Trigonal CdZnC2S6 from first principles

The starting structure is that of ZnCO3 (R-3c), with half of the Zn replaced by Cd and O replaced by S in one ordered arrangement.

VASP relaxed the cell in PBE, with PBE PAW potentials (C, S, Zn, Cd), a 520 eV cutoff, Gaussian smearing of 0.1 eV. That geometry also served for the hybrid HSE06@PBE (GPAW). A copy was also relaxed with the machine-learned potential PET-OMat-S.

Computing times, on virtual CPUs of a shared server
Method | k-points | One run
PBE (VASP) | 6×6×6 | not given
r2SCAN+rVV10 (VASP) | 6×6×6 | not given
HSE06@PBE (GPAW) | 4×4×4 | 6.1 min on 4 CPUs
PET-OMat-S | n/a | under 1 s on 1 CPU
One run is the wall time to compute the 10-atom cell from scratch, at fixed geometry with those k-points, plus any analysis of its bands, orbitals and charges, which differs between methods.

A machine-learned potential finds that this structure, once disturbed, distorts and gains at least 63 meV per atom. The HSE06@PBE k-mesh misses a band edge, which was reached by a step of 0.12 eV along the PBE bands. The formation energy's elemental references include diamond-cubic C and the S8 molecule. In PBE, the valence edge lies off the points of symmetry and was only roughly located, which at times puts the hole mass 10% or more off.

Band gap (eV): PBE gives 0.62, HSE06@PBE gives 1.42
Formation energy (eV/atom): PBE gives 0.019, PET-OMat-S gives 0.038
Volume per atom (Å³): PBE gives 19.21, PET-OMat-S gives 19.23
Bulk modulus (GPa): PET-OMat-S gives 51
Harmonic-mean electron mass (m_e): PBE gives 0.520
Harmonic-mean hole mass (m_e): PBE gives 0.88

In PBE the gap is indirect; the valence edge is mainly S p; the conduction edge is mainly C p and S p.

At 0 K, PET-OMat-S finds it unstable, with imaginary vibration at the zone centre (down to 65i cm⁻¹).

data_CdZnC2S6
_symmetry_space_group_name_H-M 'R-3'
_symmetry_Int_Tables_number 148
_cell_length_a 5.919
_cell_length_b 5.919
_cell_length_c 18.99
_cell_angle_alpha 90
_cell_angle_beta 90
_cell_angle_gamma 120
loop_
_atom_site_label
_atom_site_fract_x
_atom_site_fract_y
_atom_site_fract_z
C1 0 0 0.254
S1 0.2981 0.0189 0.253
Zn1 0 0 0
Cd1 0 0 0.5

Zn has 6 S at 2.55 Å; Cd has 6 S at 2.74 Å; C has 3 S at 1.71 Å.